Trigonal CsYSe2 from first principles

CsYSe2 was modelled from LiYSe2 (P-3m1) by replacing Li by Cs.

Structure relaxed by HSE06 in the program VASP. Also run on that structure: LDA+SOC (GPAW). Relaxed separately: r2SCAN (VASP) and the machine-learned potential PET-OMAD-S+D3(BJ).

Computing times, on virtual CPUs of a shared Intel Xeon server
Method | k-points | One run
HSE06 (VASP) | 7×7×4 | not given
r2SCAN (VASP) | 7×7×4 | not given
LDA+SOC (GPAW) | 7×7×4 | 55 s on 2 CPUs
SCAN (GPAW) | 7×7×4 | 1.8 min on 2 CPUs
TASK (GPAW) | 7×7×4 | 42 s on 2 CPUs
M06 (VASP) | 4×4×2 | not given
PET-OMAD-S+D3(BJ) | n/a | under 1 s on 1 CPU
One run is the wall time to compute the 4-atom cell from scratch, at fixed geometry with those k-points, plus any analysis of its bands, orbitals and charges, which differs between methods.

Property | Method and value
Band gap (eV) | HSE06 gives 2.84, r2SCAN gives 2.36, LDA+SOC gives 1.64
Formation energy (eV/atom) | HSE06 gives −1.929, r2SCAN gives −2.003, PET-OMAD-S+D3(BJ) gives −1.765
Volume per atom (Å³) | HSE06 gives 32.79, r2SCAN gives 32.95, PET-OMAD-S+D3(BJ) gives 30.06
Bulk modulus (GPa) | PET-OMAD-S+D3(BJ) gives 41
Harmonic-mean electron mass (m_e) | r2SCAN gives 0.506
Harmonic-mean hole mass (m_e) | r2SCAN gives 0.50, LDA+SOC gives 0.40
Shear modulus (GPa) | PET-OMAD-S+D3(BJ) gives 22
Debye temperature from elasticity (K) | PET-OMAD-S+D3(BJ) gives 220

In HSE06 the gap is indirect; the valence edge is mainly Se p.

At 0 K, PBEsol in the program Quantum ESPRESSO finds no imaginary vibration at the zone centre.

data_CsYSe2
_symmetry_space_group_name_H-M 'P-3m1'
_symmetry_Int_Tables_number 164
_cell_length_a 4.222
_cell_length_b 4.222
_cell_length_c 8.497
_cell_angle_alpha 90
_cell_angle_beta 90
_cell_angle_gamma 120
loop_
_atom_site_label
_atom_site_fract_x
_atom_site_fract_y
_atom_site_fract_z
Cs1 0 0 0
Se1 0.3333 0.6667 0.3161
Y1 0 0 0.5